SrLaMn4O7 (P21)

The starting structure is that of BaDyFe4O7 (P21), with Fe replaced by Mn, Ba replaced by Sr, and Dy replaced by La.

Method
VASP relaxed the atoms and the lattice in PBE+U, with PBE PAW potentials (O, Mn_pv, Sr_sv, La), a 520 eV cutoff, Gaussian smearing of 0.05 eV, U = 3.9 eV on Mn d and 4×3×4 k-points along the computed cell's own vectors. r2SCAN was run once at that geometry, with no U, from the same starting spins. The spins are collinear and spin–orbit coupling is left out, so no moment has an orbital part. An atom's moment is the part within a sphere round it, so the atoms' moments needn't add up to the cell's. In a test, such moments on V to Ni lay typically 0.2 to 0.4 μB from measured ordered moments. In a test, a search of spin orders like the one below ended with antiparallel spins for three in four known antiferromagnets, and with parallel ones for seven in eight ferromagnets.

Computing times, on virtual CPUs of a shared Intel Xeon server
Method | k-points | Work | Runs | Total CPU time
PBE+U (VASP) | 4×3×4 | 1 cell of 26 atoms, relaxed | 10 | 13 h
r2SCAN (VASP) | 4×3×4 | 1 cell of 26 atoms, fixed geometry | 1 | 2.1 h
A total includes any relaxation, mostly from another method's geometry, and further runs for band edges, spin states, other properties or references, whose cells and meshes can differ.

The PBE+U formation energy is against the pure elements, each relaxed by the same method but with no U on Mn. It includes the fitted corrections of Wang et al. (2021) that the Materials Project uses: −0.687 eV for each O and −1.668 eV for each Mn. In a test on known compounds, such values lay typically 0.05 eV per atom from measured enthalpies, and over 0.18 in one case of ten. It doesn't show whether the crystal is stable against other compounds.

Results
Net spin moment of the 26-atom cell: PBE+U gives 2.00 μB, r2SCAN gives 1.99 μB
Formation energy: PBE+U gives −2.485 eV/atom
Volume: PBE+U gives 15.05 Å³ per atom

In PBE+U the state given has antiparallel spins that don't cancel, and a gap at the computed k-points. Its spins started with sizes of 5 μB on Mn. The crystal was first relaxed from a start with parallel spins, and two other patterns of signs were then tried at that geometry. The lower lay 76 meV per atom of Mn below the first state, so it was relaxed in its turn and is the one given. The first had parallel spins, with a net moment of 38.00 μB for this cell. An order that wasn't tried may lie lower. The relaxation kept the symmetry of the atoms and their starting spins. Any distortions of under 0.02 Å were then averaged out.

Structure
The crystal is monoclinic, P21 (No. 4), with a = 6.407 Å, b = 9.338 Å, c = 6.541 Å, β = 90.5°. These and the sites are of the conventional cell, and the computed one has 26 atoms.

Element | Site | Position | Spin moment in PBE+U (μB) | Spin moment in r2SCAN (μB)
O | 2a | 0.1905, 0.0051, 0.7459 | 0.05 | 0.10
O | 2a | 0.7837, 0.0099, 0.3073 | 0.00 | −0.04
O | 2a | 0.4528, 0.2876, 0.4316 | 0.00 | 0.00
O | 2a | 0.0937, 0.2836, 0.0764 | 0.01 | 0.00
O | 2a | 0.3976, 0.6940, 0.0746 | 0.00 | −0.01
O | 2a | 0.0310, 0.7387, 0.4849 | 0.04 | 0.02
O | 2a | 0.2495, 0.0035, 0.2271 | 0.01 | 0.01
Mn | 2a | 0.0132, 0.1372, 0.2685 | −3.76 | −3.56
Mn | 2a | 0.7290, 0.3824, 0.5036 | 4.49 | 4.34
Mn | 2a | 0.7868, 0.3627, 0.0155 | 4.49 | 4.33
Mn | 2a | 0.5182, 0.1326, 0.2191 | −4.50 | −4.34
Sr | 2a | 0.2085, 0.4964, 0.2997 | 0.00 | 0.00
La | 2a | 0.2735, 0.2484, 0.7505 | 0.01 | 0.01